Relaxed structures: Sc4AsS2

In Sc4AsS2, one As atom in 4 was replaced by Si or Ge. All runs used one cell of 28 atoms, in which the atoms and the lattice relaxed.

Sc4AsS2 (P21/m), relaxed in r2SCAN:
{"group": "P2_1/m", "cell": {"a": 3.693, "b": 12.148, "c": 6.266, "beta": 107.14}, "sites": [["As", "2e", 0.1067, 0.25, 0.2136], ["S", "4f", 0.3645, 0.0612, 0.7291], ["Sc", "2a", 0, 0, 0], ["Sc", "2e", 0.4437, 0.25, 0.8875], ["Sc", "4f", 0.2711, 0.6218, 0.5421]]}

Sc4AsS2 (started in P21/m), relaxed in PBEsol (doubtful: it relaxed to a cell whose proportions differ from the given one's by over 8%):
{"group": "Cmcm", "cell": {"a": 3.658, "b": 11.83, "c": 12.011}, "sites": [["As", "4c", 0, 0.1079, 0.25], ["S", "8f", 0, 0.3644, 0.0618], ["Sc", "4a", 0, 0, 0], ["Sc", "4c", 0, 0.4453, 0.25], ["Sc", "8f", 0, 0.2711, 0.621]]}

Sc4AsS2 (started in P21/m), relaxed in r2SCAN+D3(BJ):
{"group": "Cmcm", "cell": {"a": 3.672, "b": 11.897, "c": 12.076}, "sites": [["As", "4c", 0, 0.1066, 0.25], ["S", "8f", 0, 0.3644, 0.0612], ["Sc", "4a", 0, 0, 0], ["Sc", "4c", 0, 0.4436, 0.25], ["Sc", "8f", 0, 0.2712, 0.622]]}

Sc4AsS2 (P21/m), relaxed in HSE06:
{"group": "P2_1/m", "cell": {"a": 3.682, "b": 12.12, "c": 6.244, "beta": 107.14}, "sites": [["As", "2e", 0.1068, 0.25, 0.2137], ["S", "4f", 0.3646, 0.0612, 0.7292], ["Sc", "2a", 0, 0, 0], ["Sc", "2e", 0.4428, 0.25, 0.8858], ["Sc", "4f", 0.271, 0.6213, 0.542]]}

Si substituting for As in Sc4AsS2 (P21/m), 1 in 4, relaxed in r2SCAN:
28
Lattice="1.8501 5.9741 0 -7.4026 0.0007 0 3.7013 -0.0004 12.1936" pbc="T T T"
Sc -3.698 0.104 0.29
S -0.001 4.346 0.749
S -3.7 4.364 0.734
Sc -5.532 2.733 1.497
Sc -1.868 2.725 1.487
Si -3.699 1.266 3.048
As 0.004 1.318 3.048
Sc -3.74 5.308 3.048
Sc 0.044 5.334 3.048
Sc -1.868 2.725 4.61
Sc 1.871 2.732 4.6
S -0.001 4.346 5.348
S -3.7 4.364 5.363
Sc -3.698 0.104 5.806
Sc 1.846 5.952 6.132
S -1.86 1.602 6.845
S 1.858 1.602 6.839
Sc -3.695 3.226 7.58
Sc -0.009 3.223 7.578
As 1.847 4.677 9.013
Sc -1.853 0.654 9.147
Sc 1.848 0.654 9.143
As -1.854 4.677 9.277
Sc 0.006 3.226 10.71
Sc 3.692 3.223 10.712
S 1.841 1.602 11.446
S -1.844 1.602 11.451
Sc -1.855 5.952 12.159

Si substituting for As in Sc4AsS2 (P21/m), 1 in 4, relaxed in PBEsol (doubtful: it relaxed to a cell whose proportions differ from the given one's by over 8%):
28
Lattice="1.8325 5.9041 0 -7.3323 0.0007 0 3.6662 -0.0004 12.035" pbc="T T T"
Sc -3.666 0.07 0.191
S -3.667 4.308 0.735
S 0.001 4.298 0.75
Sc -5.486 2.699 1.465
Sc -1.846 2.697 1.46
Si -3.668 1.268 3.009
As 0.004 1.301 3.009
Sc -3.691 5.262 3.009
Sc 0.025 5.289 3.009
Sc -1.846 2.697 4.557
Sc 1.846 2.698 4.553
S -3.667 4.308 5.282
S 0.001 4.298 5.267
Sc -3.666 0.07 5.826
Sc 1.832 5.888 6.047
S -1.838 1.59 6.76
S 1.837 1.594 6.761
Sc -3.657 3.191 7.473
Sc -0.01 3.192 7.467
As 1.831 4.614 8.937
Sc -1.834 0.63 9.027
Sc 1.832 0.63 9.025
As -1.835 4.614 9.115
Sc 0.009 3.191 10.579
Sc 3.656 3.192 10.585
S -1.829 1.594 11.291
S 1.828 1.589 11.292
Sc -1.834 5.889 12.006

Si substituting for As in Sc4AsS2 (P21/m), 1 in 4, relaxed in r2SCAN+D3(BJ):
28
Lattice="1.8399 5.9373 0 -7.3613 0.0005 0 3.6807 -0.0003 12.1133" pbc="T T T"
Sc -3.678 0.092 0.259
S -3.68 4.335 0.729
S -0.001 4.318 0.744
Sc -5.502 2.713 1.488
Sc -1.857 2.708 1.48
Si -3.679 1.258 3.028
As 0.004 1.303 3.028
Sc -3.713 5.273 3.028
Sc 0.037 5.298 3.028
Sc -1.857 2.708 4.576
Sc 1.859 2.713 4.569
S -3.68 4.335 5.327
S -0.001 4.318 5.313
Sc -3.678 0.092 5.798
Sc 1.837 5.921 6.079
S -1.848 1.595 6.799
S 1.846 1.596 6.796
Sc -3.673 3.209 7.534
Sc -0.01 3.208 7.531
As 1.838 4.651 8.974
Sc -1.842 0.652 9.086
Sc 1.838 0.652 9.083
As -1.843 4.651 9.196
Sc 0.007 3.209 10.636
Sc 3.671 3.207 10.639
S -1.835 1.596 11.374
S 1.833 1.595 11.371
Sc -1.844 5.921 12.091

Si substituting for As in Sc4AsS2 (P21/m), 1 in 4, relaxed in HSE06:
28
Lattice="1.8456 5.9528 0 -7.3848 0.0008 0 3.6924 -0.0004 12.165" pbc="T T T"
Sc -3.689 0.098 0.284
S -3.691 4.349 0.735
S 0 4.329 0.749
Sc -5.518 2.725 1.488
Sc -1.863 2.715 1.475
Si -3.688 1.264 3.041
As 0.005 1.317 3.041
Sc -3.734 5.283 3.041
Sc 0.05 5.307 3.041
Sc -1.863 2.715 4.607
Sc 1.867 2.724 4.594
S -3.691 4.349 5.348
S 0 4.329 5.333
Sc -3.689 0.098 5.799
Sc 1.841 5.927 6.123
S -1.856 1.595 6.828
S 1.853 1.594 6.821
Sc -3.687 3.215 7.555
Sc -0.01 3.215 7.553
As 1.841 4.66 8.988
Sc -1.85 0.664 9.125
Sc 1.842 0.664 9.122
As -1.851 4.661 9.259
Sc 0.005 3.215 10.692
Sc 3.682 3.215 10.694
S -1.84 1.595 11.426
S 1.837 1.595 11.42
Sc -1.851 5.927 12.125

Ge substituting for As in Sc4AsS2 (P21/m), 1 in 4, relaxed in r2SCAN:
28
Lattice="1.8523 5.9775 0 -7.4112 0.0006 0 3.7056 -0.0003 12.1845" pbc="T T T"
Sc -3.705 0.075 0.205
S -3.707 4.364 0.734
S 0.001 4.357 0.744
Sc -5.551 2.74 1.489
Sc -1.859 2.737 1.482
Ge -3.705 1.275 3.046
As 0.003 1.312 3.046
Sc -3.746 5.302 3.046
Sc 0.044 5.327 3.046
Sc -1.859 2.737 4.611
Sc 1.86 2.739 4.603
S 0.001 4.357 5.349
S -3.707 4.364 5.358
Sc -3.705 0.075 5.887
Sc 1.851 5.951 6.155
S -1.859 1.609 6.84
S 1.858 1.609 6.838
Sc -3.7 3.229 7.577
Sc -0.008 3.228 7.575
As 1.85 4.684 9.031
Sc -1.855 0.656 9.139
Sc 1.851 0.655 9.138
As -1.855 4.685 9.246
Sc 0.005 3.228 10.7
Sc 3.698 3.228 10.702
S -1.848 1.609 11.439
S 1.847 1.609 11.437
Sc -1.854 5.951 12.122

Ge substituting for As in Sc4AsS2 (P21/m), 1 in 4, relaxed in PBEsol (doubtful: it relaxed to a cell whose proportions differ from the given one's by over 8%):
28
Lattice="1.8352 5.9067 0 -7.3427 0.0006 0 3.6714 -0.0003 12.0285" pbc="T T T"
Sc -3.673 0.042 0.105
S -3.674 4.309 0.734
S 0.002 4.308 0.744
Sc -5.504 2.707 1.457
Sc -1.839 2.708 1.453
Ge -3.674 1.278 3.007
As 0.004 1.3 3.007
Sc -3.699 5.257 3.007
Sc 0.028 5.284 3.007
Sc -1.839 2.708 4.561
Sc 1.839 2.706 4.557
S -3.674 4.309 5.281
S 0.002 4.308 5.27
Sc -3.673 0.042 5.909
Sc 1.837 5.889 6.065
S -1.838 1.595 6.758
S 1.837 1.598 6.761
Sc -3.665 3.191 7.471
Sc -0.007 3.194 7.467
Sc -1.836 0.63 9.021
Sc 1.836 0.63 9.022
As 1.835 4.62 8.962
As -1.836 4.62 9.081
Sc 0.006 3.191 10.571
Sc 3.665 3.194 10.576
S -1.834 1.598 11.282
S 1.834 1.595 11.285
Sc -1.835 5.889 11.978

Ge substituting for As in Sc4AsS2 (P21/m), 1 in 4, relaxed in r2SCAN+D3(BJ):
28
Lattice="1.8418 5.9404 0 -7.3696 0.0007 0 3.6848 -0.0004 12.1031" pbc="T T T"
Sc -3.685 0.065 0.172
S -3.687 4.335 0.729
S 0.002 4.328 0.74
Sc -5.521 2.72 1.481
Sc -1.848 2.719 1.476
Ge -3.685 1.266 3.026
As 0.003 1.297 3.026
Sc -3.718 5.266 3.026
Sc 0.035 5.291 3.026
Sc -1.848 2.719 4.576
Sc 1.849 2.719 4.57
S -3.687 4.335 5.322
S 0.002 4.328 5.312
Sc -3.685 0.065 5.879
Sc 1.842 5.921 6.099
S -1.847 1.602 6.793
S 1.846 1.602 6.794
Sc -3.679 3.211 7.529
Sc -0.007 3.212 7.526
As 1.841 4.657 8.995
Sc -1.844 0.653 9.077
Sc 1.841 0.653 9.077
As -1.844 4.658 9.16
Sc 0.005 3.211 10.626
Sc 3.678 3.212 10.628
S -1.839 1.603 11.361
S 1.838 1.602 11.361
Sc -1.843 5.921 12.055

Ge substituting for As in Sc4AsS2 (P21/m), 1 in 4, relaxed in HSE06:
28
Lattice="1.8471 5.9566 0 -7.3926 0.0013 0 3.6963 -0.0006 12.1561" pbc="T T T"
Sc -3.696 0.073 0.198
S -3.699 4.349 0.733
S 0.002 4.342 0.743
Sc -5.538 2.731 1.481
Sc -1.853 2.728 1.471
Ge -3.695 1.272 3.039
As 0.004 1.308 3.039
Sc -3.739 5.271 3.039
Sc 0.047 5.297 3.039
Sc -1.853 2.728 4.607
Sc 1.854 2.73 4.597
S -3.699 4.349 5.345
S 0.002 4.342 5.335
Sc -3.696 0.073 5.88
Sc 1.847 5.929 6.142
S -1.854 1.604 6.823
S 1.852 1.602 6.821
Sc -3.693 3.218 7.552
Sc -0.007 3.219 7.55
As 1.844 4.667 9.012
Sc -1.851 0.665 9.117
Sc 1.845 0.664 9.117
As -1.852 4.668 9.222
Sc 0.003 3.218 10.682
Sc 3.689 3.219 10.684
S -1.844 1.603 11.413
S 1.843 1.603 11.411
Sc -1.849 5.93 12.092
